Relaxed structures: Ag15P4S16Cl3

Biaxial strain was applied to Ag15P4S16Cl3 in the (110) plane. Positive strain is tensile. The atoms and the rest of the lattice relaxed, so that the only stress is the imposed one.

Ag15P4S16Cl3 (I-43d), relaxed in HSE06:
{"group": "I-43d", "cell": {"a": 15.016}, "sites": [["Ag", "12b", 0, 0.25, 0.875], ["Ag", "48e", 0.035, 0.1211, 0.6589], ["Cl", "12a", 0, 0.25, 0.375], ["P", "16c", 0.0509, 0.0509, 0.0509], ["S", "16c", 0.0273, 0.4727, 0.5273], ["S", "48e", 0.0203, 0.397, 0.1564]]}

Ag15P4S16Cl3 (I-43d), relaxed in PBEsol:
{"group": "I-43d", "cell": {"a": 14.694}, "sites": [["Ag", "12a", 0, 0.25, 0.375], ["Ag", "48e", 0.032, 0.377, 0.1626], ["Cl", "12b", 0, 0.25, 0.875], ["P", "16c", 0.0488, 0.4512, 0.5488], ["S", "16c", 0.0314, 0.0314, 0.0314], ["S", "48e", 0.0246, 0.104, 0.6568]]}

Ag15P4S16Cl3 (I-43d), relaxed in r2SCAN:
{"group": "I-43d", "cell": {"a": 14.917}, "sites": [["Ag", "12a", 0, 0.25, 0.375], ["Ag", "48e", 0.0337, 0.3776, 0.1601], ["Cl", "12b", 0, 0.25, 0.875], ["P", "16c", 0.0503, 0.4497, 0.5503], ["S", "16c", 0.0284, 0.0284, 0.0284], ["S", "48e", 0.0217, 0.1034, 0.6568]]}

Ag15P4S16Cl3 (I-43d), relaxed in r2SCAN+D3(BJ):
{"group": "I-43d", "cell": {"a": 14.81}, "sites": [["Ag", "12a", 0, 0.25, 0.375], ["Ag", "48e", 0.0335, 0.3774, 0.1606], ["Cl", "12b", 0, 0.25, 0.875], ["P", "16c", 0.0502, 0.4498, 0.5502], ["S", "16c", 0.0288, 0.0288, 0.0288], ["S", "48e", 0.0223, 0.1038, 0.657]]}

Ag15P4S16Cl3 (I-43d), -3% biaxial strain in the (110) plane, relaxed in HSE06:
{"group": "Fdd2", "cell": {"a": 20.604, "b": 21.993, "c": 14.569}, "sites": [["Ag", "8a", 0, 0, 0.3982], ["Ag", "16b", 0.0126, 0.3904, 0.2865], ["Ag", "16b", 0.0346, 0.1877, 0.3665], ["Ag", "16b", 0.055, 0.4199, 0.6726], ["Ag", "16b", 0.0589, 0.1841, 0.0049], ["Ag", "16b", 0.0616, 0.2215, 0.6334], ["Ag", "16b", 0.0781, 0.0368, 0.5906], ["Ag", "16b", 0.1014, 0.0177, 0.9655], ["Cl", "8a", 0, 0, 0.8597], ["Cl", "16b", 0.0627, 0.313, 0.7492], ["P", "16b", 0.0739, 0.3724, 0.0477], ["P", "16b", 0.1245, 0.0749, 0.1988], ["S", "16b", 0.0094, 0.1028, 0.4789], ["S", "16b", 0.0367, 0.3035, 0.3924], ["S", "16b", 0.0579, 0.0835, 0.0941], ["S", "16b", 0.0593, 0.2865, 0.1002], ["S", "16b", 0.085, 0.4323, 0.1553], ["S", "16b", 0.0963, 0.0019, 0.2779], ["S", "16b", 0.0988, 0.1232, 0.7115], ["S", "16b", 0.1185, 0.4038, 0.52]]}

Ag15P4S16Cl3 (I-43d), -3% biaxial strain in the (110) plane, relaxed in PBEsol (doubtful: the cells may differ in a second way, such as a distortion that only some of them made, so their differences needn't come from the stated change):
{"group": "Fdd2", "cell": {"a": 20.154, "b": 21.455, "c": 14.251}, "sites": [["Ag", "8a", 0, 0, 0.8486], ["Ag", "16b", 0.0132, 0.1135, 0.4685], ["Ag", "16b", 0.0428, 0.3117, 0.3897], ["Ag", "16b", 0.0522, 0.28, 0.1046], ["Ag", "16b", 0.0589, 0.327, 0.7481], ["Ag", "16b", 0.0681, 0.0785, 0.0685], ["Ag", "16b", 0.0683, 0.4693, 0.17], ["Ag", "16b", 0.0945, 0.4664, 0.7858], ["Cl", "8a", 0, 0, 0.3981], ["Cl", "16b", 0.0635, 0.1864, 0.9946], ["P", "16b", 0.0762, 0.1322, 0.7074], ["P", "16b", 0.124, 0.174, 0.2954], ["S", "16b", 0.0111, 0.3928, 0.2753], ["S", "16b", 0.0343, 0.1977, 0.358], ["S", "16b", 0.0498, 0.4191, 0.6445], ["S", "16b", 0.065, 0.2214, 0.6528], ["S", "16b", 0.0873, 0.0696, 0.5966], ["S", "16b", 0.0964, 0.3812, 0.0496], ["S", "16b", 0.1011, 0.4973, 0.457], ["S", "16b", 0.11, 0.0884, 0.2352]]}

Ag15P4S16Cl3 (I-43d), -3% biaxial strain in the (110) plane, relaxed in r2SCAN (doubtful: the cells may differ in a second way, such as a distortion that only some of them made, so their differences needn't come from the stated change):
{"group": "Fdd2", "cell": {"a": 20.46, "b": 21.842, "c": 14.468}, "sites": [["Ag", "8a", 0, 0, 0.8469], ["Ag", "16b", 0.0141, 0.1124, 0.4672], ["Ag", "16b", 0.0418, 0.3122, 0.389], ["Ag", "16b", 0.0538, 0.2797, 0.107], ["Ag", "16b", 0.0579, 0.3253, 0.7472], ["Ag", "16b", 0.0665, 0.0786, 0.0686], ["Ag", "16b", 0.0698, 0.4682, 0.1679], ["Ag", "16b", 0.0957, 0.4696, 0.7854], ["Cl", "8a", 0, 0, 0.3977], ["Cl", "16b", 0.0634, 0.1867, 0.9957], ["P", "16b", 0.076, 0.1313, 0.7067], ["P", "16b", 0.1245, 0.1743, 0.2968], ["S", "16b", 0.0096, 0.3933, 0.2739], ["S", "16b", 0.0364, 0.1976, 0.3583], ["S", "16b", 0.0519, 0.4188, 0.6454], ["S", "16b", 0.0642, 0.2185, 0.6537], ["S", "16b", 0.0875, 0.07, 0.5983], ["S", "16b", 0.0974, 0.3802, 0.0459], ["S", "16b", 0.1003, 0.4957, 0.4603], ["S", "16b", 0.1115, 0.0915, 0.2352]]}

Ag15P4S16Cl3 (I-43d), -3% biaxial strain in the (110) plane, relaxed in r2SCAN+D3(BJ) (doubtful: the cells may differ in a second way, such as a distortion that only some of them made, so their differences needn't come from the stated change):
{"group": "Fdd2", "cell": {"a": 20.315, "b": 21.654, "c": 14.365}, "sites": [["Ag", "8a", 0, 0, 0.4038], ["Ag", "16b", 0.0136, 0.3868, 0.2821], ["Ag", "16b", 0.0441, 0.1865, 0.3591], ["Ag", "16b", 0.0524, 0.2207, 0.6437], ["Ag", "16b", 0.057, 0.1739, 0.0023], ["Ag", "16b", 0.0679, 0.4218, 0.6839], ["Ag", "16b", 0.0697, 0.031, 0.5822], ["Ag", "16b", 0.094, 0.0326, 0.9643], ["Cl", "8a", 0, 0, 0.8495], ["Cl", "16b", 0.0628, 0.3134, 0.7557], ["P", "16b", 0.076, 0.368, 0.0427], ["P", "16b", 0.1237, 0.326, 0.4535], ["S", "16b", 0.0107, 0.1075, 0.4764], ["S", "16b", 0.0361, 0.3013, 0.3902], ["S", "16b", 0.0508, 0.0812, 0.1066], ["S", "16b", 0.0653, 0.2802, 0.0961], ["S", "16b", 0.088, 0.4293, 0.1518], ["S", "16b", 0.0977, 0.1199, 0.702], ["S", "16b", 0.1009, 0.005, 0.2924], ["S", "16b", 0.1082, 0.4097, 0.5134]]}

Ag15P4S16Cl3 (I-43d), -1.5% biaxial strain in the (110) plane, relaxed in HSE06:
{"group": "Fdd2", "cell": {"a": 20.923, "b": 21.624, "c": 14.795}, "sites": [["Ag", "8a", 0, 0, 0.8648], ["Ag", "16b", 0.0125, 0.1082, 0.4637], ["Ag", "16b", 0.031, 0.3134, 0.3802], ["Ag", "16b", 0.0503, 0.081, 0.0854], ["Ag", "16b", 0.0608, 0.3141, 0.7483], ["Ag", "16b", 0.0622, 0.2773, 0.1196], ["Ag", "16b", 0.0813, 0.4583, 0.1566], ["Ag", "16b", 0.1042, 0.4842, 0.7852], ["Cl", "8a", 0, 0, 0.3825], ["Cl", "16b", 0.0625, 0.187, 0.0003], ["P", "16b", 0.0734, 0.1258, 0.7002], ["P", "16b", 0.1247, 0.4256, 0.5517], ["S", "16b", 0.0077, 0.4001, 0.2697], ["S", "16b", 0.0366, 0.1952, 0.3556], ["S", "16b", 0.0579, 0.2132, 0.6487], ["S", "16b", 0.061, 0.4165, 0.6573], ["S", "16b", 0.0837, 0.0656, 0.593], ["S", "16b", 0.0972, 0.0016, 0.9769], ["S", "16b", 0.0989, 0.3747, 0.0326], ["S", "16b", 0.1224, 0.0971, 0.2265]]}

Ag15P4S16Cl3 (I-43d), -1.5% biaxial strain in the (110) plane, relaxed in PBEsol (doubtful: the cells may differ in a second way, such as a distortion that only some of them made, so their differences needn't come from the stated change):
{"group": "Fdd2", "cell": {"a": 20.466, "b": 21.111, "c": 14.471}, "sites": [["Ag", "8a", 0, 0, 0.8544], ["Ag", "16b", 0.0164, 0.1118, 0.4703], ["Ag", "16b", 0.041, 0.3109, 0.3882], ["Ag", "16b", 0.0529, 0.2802, 0.1081], ["Ag", "16b", 0.0605, 0.326, 0.7486], ["Ag", "16b", 0.0662, 0.0799, 0.0717], ["Ag", "16b", 0.068, 0.4669, 0.1738], ["Ag", "16b", 0.0965, 0.4659, 0.7851], ["Cl", "8a", 0, 0, 0.391], ["Cl", "16b", 0.064, 0.1878, 0.9935], ["P", "16b", 0.0776, 0.1321, 0.707], ["P", "16b", 0.1241, 0.1737, 0.2948], ["S", "16b", 0.0077, 0.3931, 0.2766], ["S", "16b", 0.0346, 0.1952, 0.3556], ["S", "16b", 0.0518, 0.4192, 0.6439], ["S", "16b", 0.0641, 0.2218, 0.651], ["S", "16b", 0.0877, 0.0681, 0.5979], ["S", "16b", 0.0945, 0.3824, 0.0451], ["S", "16b", 0.1013, 0.4991, 0.4591], ["S", "16b", 0.1129, 0.0875, 0.2318]]}

Ag15P4S16Cl3 (I-43d), -1.5% biaxial strain in the (110) plane, relaxed in r2SCAN (doubtful: the cells may differ in a second way, such as a distortion that only some of them made, so their differences needn't come from the stated change):
{"group": "Fdd2", "cell": {"a": 20.777, "b": 21.476, "c": 14.691}, "sites": [["Ag", "8a", 0, 0, 0.3976], ["Ag", "16b", 0.0146, 0.3888, 0.2809], ["Ag", "16b", 0.0402, 0.1869, 0.3628], ["Ag", "16b", 0.0534, 0.2225, 0.6368], ["Ag", "16b", 0.0582, 0.1753, 0.9993], ["Ag", "16b", 0.0639, 0.4203, 0.6782], ["Ag", "16b", 0.071, 0.0349, 0.5824], ["Ag", "16b", 0.0971, 0.0312, 0.9652], ["Cl", "8a", 0, 0, 0.8587], ["Cl", "16b", 0.0634, 0.3122, 0.7562], ["P", "16b", 0.0767, 0.3696, 0.0444], ["P", "16b", 0.1246, 0.3262, 0.4532], ["S", "16b", 0.0074, 0.1058, 0.4771], ["S", "16b", 0.0373, 0.3041, 0.3928], ["S", "16b", 0.0535, 0.0818, 0.105], ["S", "16b", 0.0644, 0.2811, 0.0972], ["S", "16b", 0.0873, 0.4313, 0.1524], ["S", "16b", 0.097, 0.1215, 0.7078], ["S", "16b", 0.1003, 0.0029, 0.2874], ["S", "16b", 0.1138, 0.4094, 0.5179]]}

Ag15P4S16Cl3 (I-43d), -1.5% biaxial strain in the (110) plane, relaxed in r2SCAN+D3(BJ) (doubtful: the cells may differ in a second way, such as a distortion that only some of them made, so their differences needn't come from the stated change):
{"group": "Fdd2", "cell": {"a": 20.629, "b": 21.267, "c": 14.587}, "sites": [["Ag", "8a", 0, 0, 0.3963], ["Ag", "16b", 0.0132, 0.3876, 0.2783], ["Ag", "16b", 0.0423, 0.1853, 0.3624], ["Ag", "16b", 0.0483, 0.2259, 0.6363], ["Ag", "16b", 0.0561, 0.1738, 0.9985], ["Ag", "16b", 0.067, 0.4204, 0.6814], ["Ag", "16b", 0.0697, 0.0344, 0.5855], ["Ag", "16b", 0.0937, 0.0341, 0.9652], ["Cl", "8a", 0, 0, 0.8541], ["Cl", "16b", 0.0634, 0.3122, 0.7594], ["P", "16b", 0.0775, 0.3697, 0.0432], ["P", "16b", 0.1244, 0.3269, 0.4534], ["S", "16b", 0.0083, 0.1059, 0.4783], ["S", "16b", 0.0377, 0.3034, 0.3906], ["S", "16b", 0.0513, 0.0818, 0.108], ["S", "16b", 0.0682, 0.2798, 0.0953], ["S", "16b", 0.0885, 0.4305, 0.1531], ["S", "16b", 0.0974, 0.1243, 0.7038], ["S", "16b", 0.1019, 0.004, 0.2908], ["S", "16b", 0.1111, 0.4112, 0.5165]]}

Ag15P4S16Cl3 (I-43d), +1.5% biaxial strain in the (110) plane, relaxed in HSE06:
{"group": "Fdd2", "cell": {"a": 20.836, "b": 21.56, "c": 15.245}, "sites": [["Ag", "8a", 0, 0, 0.3664], ["Ag", "16b", 0.0155, 0.1074, 0.964], ["Ag", "16b", 0.0299, 0.3142, 0.8792], ["Ag", "16b", 0.052, 0.0823, 0.5889], ["Ag", "16b", 0.0621, 0.3137, 0.2473], ["Ag", "16b", 0.0645, 0.2772, 0.6207], ["Ag", "16b", 0.0834, 0.4553, 0.6549], ["Ag", "16b", 0.1047, 0.4823, 0.2842], ["Cl", "8a", 0, 0, 0.8805], ["Cl", "16b", 0.0619, 0.1875, 0.5012], ["P", "16b", 0.0736, 0.1255, 0.1999], ["P", "16b", 0.1248, 0.4255, 0.0517], ["S", "16b", 0.0075, 0.4006, 0.7688], ["S", "16b", 0.0358, 0.1942, 0.8539], ["S", "16b", 0.0578, 0.213, 0.1489], ["S", "16b", 0.0617, 0.4164, 0.1557], ["S", "16b", 0.0833, 0.0651, 0.0954], ["S", "16b", 0.0967, 0.0021, 0.4797], ["S", "16b", 0.0979, 0.3743, 0.5296], ["S", "16b", 0.1237, 0.0969, 0.7276]]}

Ag15P4S16Cl3 (I-43d), +1.5% biaxial strain in the (110) plane, relaxed in PBEsol (doubtful: the cells may differ in a second way, such as a distortion that only some of them made, so their differences needn't come from the stated change):
{"group": "Fdd2", "cell": {"a": 20.007, "b": 21.089, "c": 14.912}, "sites": [["Ag", "8a", 0, 0, 0.8491], ["Ag", "16b", 0.0297, 0.1083, 0.467], ["Ag", "16b", 0.0385, 0.3074, 0.3892], ["Ag", "16b", 0.0579, 0.2824, 0.1115], ["Ag", "16b", 0.0675, 0.3254, 0.7436], ["Ag", "16b", 0.0681, 0.4623, 0.1746], ["Ag", "16b", 0.0681, 0.0799, 0.0751], ["Ag", "16b", 0.0997, 0.4631, 0.7817], ["Cl", "8a", 0, 0, 0.3852], ["Cl", "16b", 0.0641, 0.1881, 0.9987], ["P", "16b", 0.0795, 0.1328, 0.7088], ["P", "16b", 0.1236, 0.1733, 0.2936], ["S", "16b", 0.006, 0.3915, 0.2809], ["S", "16b", 0.0312, 0.1927, 0.3516], ["S", "16b", 0.0526, 0.4192, 0.643], ["S", "16b", 0.0635, 0.2213, 0.6506], ["S", "16b", 0.087, 0.066, 0.6052], ["S", "16b", 0.0877, 0.3847, 0.0389], ["S", "16b", 0.0989, 0.4993, 0.4624], ["S", "16b", 0.114, 0.0871, 0.2314]]}

Ag15P4S16Cl3 (I-43d), +1.5% biaxial strain in the (110) plane, relaxed in r2SCAN (doubtful: the cells may differ in a second way, such as a distortion that only some of them made, so their differences needn't come from the stated change):
{"group": "Fdd2", "cell": {"a": 20.413, "b": 21.409, "c": 15.139}, "sites": [["Ag", "8a", 0, 0, 0.3504], ["Ag", "16b", 0.0235, 0.1091, 0.9675], ["Ag", "16b", 0.0383, 0.3112, 0.8858], ["Ag", "16b", 0.0583, 0.2789, 0.6151], ["Ag", "16b", 0.0629, 0.3235, 0.2459], ["Ag", "16b", 0.0661, 0.0799, 0.577], ["Ag", "16b", 0.0732, 0.4613, 0.668], ["Ag", "16b", 0.0989, 0.4662, 0.2829], ["Cl", "8a", 0, 0, 0.8872], ["Cl", "16b", 0.0624, 0.1876, 0.498], ["P", "16b", 0.0774, 0.1304, 0.2059], ["P", "16b", 0.1243, 0.1734, 0.7967], ["S", "16b", 0.007, 0.3938, 0.7746], ["S", "16b", 0.0345, 0.194, 0.8538], ["S", "16b", 0.0545, 0.4181, 0.145], ["S", "16b", 0.0634, 0.2182, 0.1515], ["S", "16b", 0.0865, 0.0669, 0.1023], ["S", "16b", 0.0932, 0.3799, 0.5371], ["S", "16b", 0.0983, 0.4974, 0.9666], ["S", "16b", 0.1156, 0.09, 0.7328]]}

Ag15P4S16Cl3 (I-43d), +1.5% biaxial strain in the (110) plane, relaxed in r2SCAN+D3(BJ) (doubtful: the cells may differ in a second way, such as a distortion that only some of them made, so their differences needn't come from the stated change):
{"group": "Fdd2", "cell": {"a": 20.178, "b": 21.257, "c": 15.031}, "sites": [["Ag", "8a", 0, 0, 0.902], ["Ag", "16b", 0.0227, 0.3895, 0.7804], ["Ag", "16b", 0.0401, 0.1877, 0.8631], ["Ag", "16b", 0.0537, 0.2247, 0.134], ["Ag", "16b", 0.0606, 0.1752, 0.5045], ["Ag", "16b", 0.0689, 0.4208, 0.1766], ["Ag", "16b", 0.0715, 0.0375, 0.0846], ["Ag", "16b", 0.0955, 0.0363, 0.4674], ["Cl", "8a", 0, 0, 0.3577], ["Cl", "16b", 0.0627, 0.3129, 0.2543], ["P", "16b", 0.0783, 0.3693, 0.5427], ["P", "16b", 0.1242, 0.3273, 0.9538], ["S", "16b", 0.0083, 0.107, 0.9764], ["S", "16b", 0.0347, 0.3053, 0.8943], ["S", "16b", 0.0519, 0.0819, 0.6075], ["S", "16b", 0.0672, 0.2805, 0.5968], ["S", "16b", 0.0881, 0.4321, 0.6478], ["S", "16b", 0.0933, 0.1225, 0.2086], ["S", "16b", 0.099, 0.0041, 0.7868], ["S", "16b", 0.1128, 0.4118, 0.0157]]}

Ag15P4S16Cl3 (I-43d), +3% biaxial strain in the (110) plane, relaxed in HSE06:
{"group": "Fdd2", "cell": {"a": 20.45, "b": 21.879, "c": 15.471}, "sites": [["Ag", "8a", 0, 0, 0.3602], ["Ag", "16b", 0.0165, 0.1079, 0.9626], ["Ag", "16b", 0.0317, 0.315, 0.8795], ["Ag", "16b", 0.0573, 0.0825, 0.587], ["Ag", "16b", 0.0622, 0.3159, 0.2451], ["Ag", "16b", 0.0659, 0.277, 0.6197], ["Ag", "16b", 0.085, 0.4565, 0.6518], ["Ag", "16b", 0.104, 0.479, 0.2837], ["Cl", "8a", 0, 0, 0.8837], ["Cl", "16b", 0.0613, 0.1874, 0.5026], ["P", "16b", 0.0731, 0.1257, 0.2008], ["P", "16b", 0.125, 0.1752, 0.8021], ["S", "16b", 0.0097, 0.3998, 0.7684], ["S", "16b", 0.0345, 0.195, 0.8543], ["S", "16b", 0.0586, 0.2123, 0.1507], ["S", "16b", 0.0603, 0.4165, 0.1546], ["S", "16b", 0.0828, 0.066, 0.0977], ["S", "16b", 0.0957, 0.0001, 0.4798], ["S", "16b", 0.0975, 0.374, 0.5311], ["S", "16b", 0.1221, 0.0964, 0.7317]]}

Ag15P4S16Cl3 (I-43d), +3% biaxial strain in the (110) plane, relaxed in PBEsol (doubtful: the cells may differ in a second way, such as a distortion that only some of them made, so their differences needn't come from the stated change):
{"group": "Fdd2", "cell": {"a": 19.632, "b": 21.401, "c": 15.133}, "sites": [["Ag", "8a", 0, 0, 0.9082], ["Ag", "16b", 0.0304, 0.3919, 0.786], ["Ag", "16b", 0.038, 0.1929, 0.8605], ["Ag", "16b", 0.0612, 0.2179, 0.1371], ["Ag", "16b", 0.0689, 0.0377, 0.0795], ["Ag", "16b", 0.069, 0.1746, 0.5081], ["Ag", "16b", 0.0692, 0.4204, 0.1743], ["Ag", "16b", 0.1013, 0.0368, 0.4694], ["Cl", "8a", 0, 0, 0.3646], ["Cl", "16b", 0.064, 0.3123, 0.2483], ["P", "16b", 0.0786, 0.3675, 0.5412], ["P", "16b", 0.1233, 0.3265, 0.9558], ["S", "16b", 0.0081, 0.1087, 0.9694], ["S", "16b", 0.0294, 0.3065, 0.8986], ["S", "16b", 0.0531, 0.0814, 0.6053], ["S", "16b", 0.0632, 0.2798, 0.5981], ["S", "16b", 0.0852, 0.4333, 0.6438], ["S", "16b", 0.0872, 0.1167, 0.2111], ["S", "16b", 0.0963, 0.0017, 0.7849], ["S", "16b", 0.1135, 0.4115, 0.0173]]}

Ag15P4S16Cl3 (I-43d), +3% biaxial strain in the (110) plane, relaxed in r2SCAN (doubtful: the cells may differ in a second way, such as a distortion that only some of them made, so their differences needn't come from the stated change):
{"group": "Fdd2", "cell": {"a": 20.015, "b": 21.726, "c": 15.362}, "sites": [["Ag", "8a", 0, 0, 0.9082], ["Ag", "16b", 0.0261, 0.3914, 0.7854], ["Ag", "16b", 0.0379, 0.1895, 0.8634], ["Ag", "16b", 0.0626, 0.2204, 0.1346], ["Ag", "16b", 0.0657, 0.1769, 0.507], ["Ag", "16b", 0.0674, 0.4207, 0.1723], ["Ag", "16b", 0.0754, 0.0393, 0.0854], ["Ag", "16b", 0.1003, 0.0341, 0.4679], ["Cl", "8a", 0, 0, 0.3623], ["Cl", "16b", 0.0618, 0.313, 0.2481], ["P", "16b", 0.0764, 0.3697, 0.5439], ["P", "16b", 0.1239, 0.3264, 0.9528], ["S", "16b", 0.0093, 0.1068, 0.9752], ["S", "16b", 0.0322, 0.3055, 0.8969], ["S", "16b", 0.055, 0.0823, 0.6036], ["S", "16b", 0.0625, 0.2831, 0.5977], ["S", "16b", 0.0847, 0.4329, 0.6456], ["S", "16b", 0.0924, 0.1205, 0.2137], ["S", "16b", 0.0959, 0.0037, 0.7808], ["S", "16b", 0.115, 0.4088, 0.0156]]}

Ag15P4S16Cl3 (I-43d), +3% biaxial strain in the (110) plane, relaxed in r2SCAN+D3(BJ) (doubtful: the cells may differ in a second way, such as a distortion that only some of them made, so their differences needn't come from the stated change):
{"group": "Fdd2", "cell": {"a": 19.75, "b": 21.571, "c": 15.253}, "sites": [["Ag", "8a", 0, 0, 0.839], ["Ag", "16b", 0.0293, 0.1087, 0.4652], ["Ag", "16b", 0.0387, 0.3091, 0.3898], ["Ag", "16b", 0.0623, 0.2812, 0.1132], ["Ag", "16b", 0.0666, 0.3239, 0.7409], ["Ag", "16b", 0.0689, 0.0785, 0.0746], ["Ag", "16b", 0.0718, 0.4625, 0.168], ["Ag", "16b", 0.0991, 0.4644, 0.7813], ["Cl", "8a", 0, 0, 0.3894], ["Cl", "16b", 0.0627, 0.1871, 0.0021], ["P", "16b", 0.0774, 0.1323, 0.7079], ["P", "16b", 0.1233, 0.1733, 0.2959], ["S", "16b", 0.0091, 0.3912, 0.2774], ["S", "16b", 0.031, 0.1943, 0.3529], ["S", "16b", 0.0536, 0.4182, 0.6442], ["S", "16b", 0.0632, 0.2187, 0.652], ["S", "16b", 0.086, 0.0679, 0.6067], ["S", "16b", 0.0905, 0.3824, 0.0381], ["S", "16b", 0.0961, 0.4954, 0.466], ["S", "16b", 0.1125, 0.0899, 0.2347]]}

Ag15P4S16Cl3 (I-43d), +3% biaxial strain in the (110) plane, other dimensions held, relaxed in HSE06:
{"group": "Fdd2", "cell": {"a": 21.242, "b": 21.879, "c": 15.471}, "sites": [["Ag", "8a", 0, 0, 0.3688], ["Ag", "16b", 0.0142, 0.1067, 0.9636], ["Ag", "16b", 0.0285, 0.3142, 0.8797], ["Ag", "16b", 0.0505, 0.0826, 0.5903], ["Ag", "16b", 0.062, 0.3138, 0.2481], ["Ag", "16b", 0.0646, 0.2777, 0.6202], ["Ag", "16b", 0.0838, 0.4545, 0.6552], ["Ag", "16b", 0.1053, 0.4842, 0.2844], ["Cl", "8a", 0, 0, 0.8783], ["Cl", "16b", 0.0623, 0.1875, 0.5014], ["P", "16b", 0.0738, 0.1252, 0.1996], ["P", "16b", 0.125, 0.4257, 0.0514], ["S", "16b", 0.0057, 0.4008, 0.7685], ["S", "16b", 0.0367, 0.1935, 0.8527], ["S", "16b", 0.0577, 0.2117, 0.1492], ["S", "16b", 0.0634, 0.4165, 0.1549], ["S", "16b", 0.0833, 0.0653, 0.0963], ["S", "16b", 0.0975, 0.0021, 0.4812], ["S", "16b", 0.0984, 0.3745, 0.5282], ["S", "16b", 0.1244, 0.0983, 0.7266]]}

Ag15P4S16Cl3 (I-43d), +3% biaxial strain in the (110) plane, other dimensions held, relaxed in PBEsol:
{"group": "Fdd2", "cell": {"a": 20.777, "b": 21.401, "c": 15.133}, "sites": [["Ag", "8a", 0, 0, 0.8823], ["Ag", "16b", 0.0166, 0.3922, 0.7842], ["Ag", "16b", 0.0338, 0.1862, 0.8727], ["Ag", "16b", 0.0566, 0.418, 0.1633], ["Ag", "16b", 0.0614, 0.2231, 0.1297], ["Ag", "16b", 0.0619, 0.1829, 0.5006], ["Ag", "16b", 0.0816, 0.0452, 0.0932], ["Ag", "16b", 0.1041, 0.0232, 0.4659], ["Cl", "8a", 0, 0, 0.3695], ["Cl", "16b", 0.0612, 0.3126, 0.2508], ["P", "16b", 0.0749, 0.3744, 0.5486], ["P", "16b", 0.1248, 0.0758, 0.6999], ["S", "16b", 0.0078, 0.0988, 0.9788], ["S", "16b", 0.0347, 0.3059, 0.8956], ["S", "16b", 0.0587, 0.0837, 0.5954], ["S", "16b", 0.0591, 0.2847, 0.6001], ["S", "16b", 0.0843, 0.4363, 0.6555], ["S", "16b", 0.0951, 0.1258, 0.2176], ["S", "16b", 0.0974, 0.4975, 0.2748], ["S", "16b", 0.1225, 0.4075, 0.0223]]}

Ag15P4S16Cl3 (I-43d), +3% biaxial strain in the (110) plane, other dimensions held, relaxed in r2SCAN:
{"group": "Fdd2", "cell": {"a": 21.093, "b": 21.726, "c": 15.362}, "sites": [["Ag", "8a", 0, 0, 0.883], ["Ag", "16b", 0.0164, 0.3928, 0.7844], ["Ag", "16b", 0.0305, 0.1869, 0.8716], ["Ag", "16b", 0.053, 0.4185, 0.1619], ["Ag", "16b", 0.0617, 0.1853, 0.5022], ["Ag", "16b", 0.0627, 0.2227, 0.1287], ["Ag", "16b", 0.0819, 0.045, 0.0935], ["Ag", "16b", 0.1046, 0.0195, 0.4667], ["Cl", "8a", 0, 0, 0.3702], ["Cl", "16b", 0.0619, 0.3125, 0.2494], ["P", "16b", 0.0745, 0.3745, 0.5494], ["P", "16b", 0.1248, 0.0752, 0.6992], ["S", "16b", 0.0064, 0.0996, 0.9804], ["S", "16b", 0.0361, 0.3067, 0.8965], ["S", "16b", 0.0588, 0.2869, 0.6006], ["S", "16b", 0.0612, 0.0838, 0.5956], ["S", "16b", 0.0841, 0.4352, 0.6539], ["S", "16b", 0.0972, 0.1256, 0.2201], ["S", "16b", 0.0973, 0.4983, 0.2716], ["S", "16b", 0.1237, 0.4039, 0.0229]]}

Ag15P4S16Cl3 (I-43d), +3% biaxial strain in the (110) plane, other dimensions held, relaxed in r2SCAN+D3(BJ):
{"group": "Fdd2", "cell": {"a": 20.943, "b": 21.571, "c": 15.253}, "sites": [["Ag", "8a", 0, 0, 0.8667], ["Ag", "16b", 0.0168, 0.1075, 0.4655], ["Ag", "16b", 0.0306, 0.3131, 0.378], ["Ag", "16b", 0.0532, 0.0816, 0.0883], ["Ag", "16b", 0.0618, 0.3145, 0.7473], ["Ag", "16b", 0.0629, 0.2772, 0.1215], ["Ag", "16b", 0.0819, 0.4551, 0.1564], ["Ag", "16b", 0.1045, 0.4805, 0.7835], ["Cl", "8a", 0, 0, 0.3803], ["Cl", "16b", 0.0618, 0.1875, 0.0005], ["P", "16b", 0.0744, 0.1256, 0.7006], ["P", "16b", 0.1247, 0.425, 0.551], ["S", "16b", 0.007, 0.4005, 0.2698], ["S", "16b", 0.0357, 0.1936, 0.3539], ["S", "16b", 0.0586, 0.2136, 0.649], ["S", "16b", 0.0607, 0.4163, 0.6551], ["S", "16b", 0.0841, 0.0645, 0.5955], ["S", "16b", 0.097, 0.3744, 0.0303], ["S", "16b", 0.097, 0.0021, 0.978], ["S", "16b", 0.1237, 0.0958, 0.2273]]}
